Relaxed structures: Ba8As4OH2

In Ba8As4OH2, every As atom was replaced by P or Bi. Each began in the structure of Ba8As4OH2, and the atoms and the lattice relaxed within its symmetry.

Ba8P4OH2 (I4/mmm), held on the lattice of Ba8As4OH2, relaxed in PBEsol:
{"group": "I4/mmm", "cell": {"a": 5.011, "c": 35.503}, "sites": [["Ba", "4c", 0, 0.5, 0], ["Ba", "4d", 0, 0.5, 0.25], ["Ba", "4e", 0, 0, 0.0871], ["Ba", "4e", 0, 0, 0.3437], ["H", "4e", 0, 0, 0.2718], ["O", "2a", 0, 0, 0], ["P", "4e", 0, 0, 0.1805], ["P", "4e", 0, 0, 0.4344]]}
